Relaxed structures: PtTa2S2Se4

The amount of P in a sheet of PtTa2S2Se4 was varied, by putting it in place of one Se atom (3-fold site) in cells of 27, 18 and 9 atoms. In each cell the atoms and the in-plane lattice relaxed.

A sheet of PtTa2S2Se4, relaxed in r2SCAN (VASP):
9
Lattice="3.3591 0 0 -1.6795 9.4353 0 0 0 16.5502" pbc="T T F"
S 1.68 7.894 6.526
Se 0 1.997 6.834
Se 1.68 4.871 6.9
Ta 0 6.651 7.864
Pt 0 0 8.275
Ta 1.68 2.784 8.687
Se 0 4.565 9.65
Se 1.68 7.438 9.716
S 0 1.541 10.024

A sheet of PtTa2S2Se4, relaxed in PBEsol (VASP):
9
Lattice="3.3087 0 0 -1.6543 9.2953 0 0 0 16.5502" pbc="T T F"
S 1.654 7.789 6.502
Se 0 1.978 6.814
Se 1.654 4.789 6.916
Ta 0 6.58 7.869
Pt 0 0 8.275
Ta 1.654 2.716 8.681
Se 0 4.506 9.634
Se 1.654 7.318 9.736
S 0 1.506 10.048

A sheet of PtTa2S2Se4, relaxed in SOGGA (VASP):
9
Lattice="3.2871 0 0 -1.6436 9.239 0 0 0 16.5502" pbc="T T F"
S 1.644 7.748 6.496
Se 0 1.965 6.806
Se 1.644 4.758 6.923
Ta 0 6.55 7.874
Pt 0 0 8.275
Ta 1.644 2.689 8.676
Se 0 4.481 9.627
Se 1.644 7.274 9.744
S 0 1.491 10.054

P substituting for Se (3-fold site) in a sheet of PtTa2S2Se4, 8.33% P, relaxed in r2SCAN (VASP):
27
Lattice="-10.007 0 0 5.0035 -9.44 0 0 0 16.5502" pbc="T T F"
S -6.678 -1.557 6.49
S -3.329 -1.557 6.49
S 0 -1.457 6.567
Se -1.703 -7.459 6.825
Se 1.703 -7.459 6.825
P -5.004 -7.43 6.933
Se -6.661 -4.588 6.896
Se -3.346 -4.588 6.896
Se 0 -4.55 6.871
Ta -5.004 -2.804 7.831
Ta -8.342 -2.783 7.852
Ta -1.665 -2.783 7.852
Pt -6.67 -0.026 8.249
Pt -3.337 -0.026 8.249
Pt -5.004 -9.341 8.32
Ta 0 -6.658 8.67
Ta -3.38 -6.65 8.707
Ta 3.38 -6.65 8.707
Se -1.661 -4.876 9.64
Se 1.661 -4.876 9.64
Se -5.004 -4.838 9.672
Se -6.669 -2.012 9.702
Se -3.338 -2.012 9.702
Se 0 -2.009 9.726
S -1.66 -7.933 10.001
S 1.66 -7.933 10.001
S -5.004 -7.866 10.113

P substituting for Se (3-fold site) in a sheet of PtTa2S2Se4, 8.33% P, relaxed in PBEsol (VASP):
27
Lattice="-9.8538 0 0 4.9269 -9.294 0 0 0 16.5502" pbc="T T F"
S -6.576 -1.525 6.461
S -3.278 -1.525 6.461
S 0 -1.415 6.547
Se -1.69 -7.337 6.806
Se 1.69 -7.337 6.806
P -4.927 -7.291 6.901
Se -6.557 -4.532 6.915
Se -3.296 -4.532 6.915
Se 0 -4.489 6.888
Ta -4.927 -2.731 7.838
Ta -8.212 -2.714 7.857
Ta -1.642 -2.714 7.857
Pt -6.572 -0.03 8.247
Pt -3.282 -0.03 8.247
Pt -4.927 -9.195 8.317
Ta -3.323 -6.568 8.71
Ta 0 -6.584 8.659
Ta 3.323 -6.568 8.71
Se -1.633 -4.791 9.629
Se 1.633 -4.791 9.629
Se -4.927 -4.752 9.66
Se -6.566 -1.996 9.724
Se -3.288 -1.996 9.724
Se 0 -1.976 9.742
S -1.633 -7.826 10.022
S 1.633 -7.826 10.022
S -4.927 -7.75 10.136

P substituting for Se (3-fold site) in a sheet of PtTa2S2Se4, 8.33% P, relaxed in SOGGA (VASP):
27
Lattice="-9.7894 0 0 4.8947 -9.2346 0 0 0 16.5502" pbc="T T F"
S -6.533 -1.51 6.454
S -3.256 -1.51 6.454
S 0 -1.399 6.54
Se -1.684 -7.291 6.8
Se 1.684 -7.291 6.8
P -4.895 -7.24 6.893
Se -6.513 -4.508 6.921
Se -3.276 -4.508 6.921
Se 0 -4.465 6.893
Ta -4.895 -2.705 7.842
Ta -8.158 -2.689 7.859
Ta -1.632 -2.689 7.859
Pt -6.529 -0.03 8.247
Pt -3.261 -0.03 8.247
Pt -4.895 -9.137 8.315
Ta 0 -6.552 8.653
Ta -3.299 -6.532 8.71
Ta 3.299 -6.532 8.71
Se -1.621 -4.757 9.625
Se 1.621 -4.757 9.625
Se -4.895 -4.717 9.656
Se -6.524 -1.984 9.73
Se -3.266 -1.984 9.73
Se 0 -1.961 9.745
S -1.622 -7.783 10.028
S 1.622 -7.783 10.028
S -4.895 -7.706 10.141

P substituting for Se (3-fold site) in a sheet of PtTa2S2Se4, 12.5% P, relaxed in r2SCAN (VASP):
18
Lattice="1.6657 9.4136 0 -6.6516 -0.002 0 0 0 16.5502" pbc="T T F"
S -1.668 7.835 6.457
S -4.984 7.969 6.555
Se -3.321 1.958 6.824
P 0.003 2.002 6.913
Se -1.651 4.819 6.897
Se -4.996 4.856 6.868
Ta -3.324 6.624 7.84
Ta 0 6.633 7.828
Pt -1.666 9.355 8.229
Pt 0.005 0.109 8.306
Ta -5.022 2.783 8.701
Ta -1.625 2.778 8.712
Se -3.327 4.551 9.662
Se 0.004 4.594 9.658
Se -4.99 7.419 9.711
Se -1.664 7.386 9.698
S -3.328 1.46 9.985
S 0.009 1.575 10.107

P substituting for Se (3-fold site) in a sheet of PtTa2S2Se4, 12.5% P, relaxed in PBEsol (VASP):
18
Lattice="1.6397 9.256 0 -6.5363 -0.004 0 0 0 16.5502" pbc="T T F"
S -1.641 7.713 6.434
S -4.896 7.846 6.533
Se -3.258 1.925 6.797
P 0.004 1.977 6.871
Se -1.619 4.729 6.916
Se -4.911 4.763 6.882
Ta 0 6.556 7.841
Ta -3.264 6.542 7.853
Pt -1.647 9.196 8.234
Pt 0.016 0.1 8.302
Ta -4.928 2.708 8.688
Ta -1.601 2.701 8.704
Se 0.006 4.522 9.642
Se -3.268 4.479 9.651
Se -4.904 7.295 9.741
Se -1.635 7.254 9.732
S -3.27 1.423 10.009
S 0.013 1.54 10.123

P substituting for Se (3-fold site) in a sheet of PtTa2S2Se4, 12.5% P, relaxed in SOGGA (VASP):
18
Lattice="1.6269 9.1987 0 -6.489 -0.0033 0 0 0 16.5502" pbc="T T F"
S -1.63 7.676 6.432
S -4.862 7.802 6.524
Se -3.236 1.914 6.788
P 0.003 1.961 6.859
Se -4.878 4.73 6.887
Se -1.607 4.698 6.922
Ta -0.001 6.527 7.849
Ta -3.243 6.512 7.858
Pt -1.634 9.144 8.238
Pt -6.47 0.09 8.299
Ta -4.89 2.682 8.682
Ta -1.591 2.673 8.697
Se -3.245 4.455 9.645
Se 0.004 4.495 9.636
Se -4.869 7.25 9.75
Se -1.624 7.213 9.742
S -3.245 1.413 10.02
S 0.014 1.522 10.124

P substituting for Se (3-fold site) in a sheet of PtTa2S2Se4, 25% P, relaxed in r2SCAN (VASP):
9
Lattice="3.277 0 0 -1.6385 9.3798 0 0 0 16.5502" pbc="T T F"
S 1.639 7.9 6.488
P 0 1.953 6.886
Se 1.639 4.807 6.85
Ta 0 6.604 7.813
Pt 0 0.055 8.256
Ta 1.639 2.776 8.727
Se 0 4.563 9.687
Se 1.639 7.359 9.702
S 0 1.5 10.068

P substituting for Se (3-fold site) in a sheet of PtTa2S2Se4, 25% P, relaxed in PBEsol (VASP):
9
Lattice="3.226 0 0 -1.613 9.2218 0 0 0 16.5502" pbc="T T F"
S 1.613 7.784 6.463
P 0 1.941 6.856
Se 1.613 4.711 6.871
Ta 0 6.524 7.821
Pt 0 0.048 8.259
Ta 1.613 2.699 8.717
Se 0 4.496 9.669
Se 1.613 7.223 9.727
S 0 1.461 10.093

P substituting for Se (3-fold site) in a sheet of PtTa2S2Se4, 25% P, relaxed in SOGGA (VASP):
9
Lattice="3.208 0 0 -1.604 9.1555 0 0 0 16.5502" pbc="T T F"
S 1.604 7.735 6.456
P 0 1.933 6.849
Se 1.604 4.67 6.877
Ta 0 6.485 7.823
Pt 0 0.046 8.259
Ta 1.604 2.672 8.714
Se 0 4.468 9.665
Se 1.604 7.168 9.732
S 0 1.445 10.1
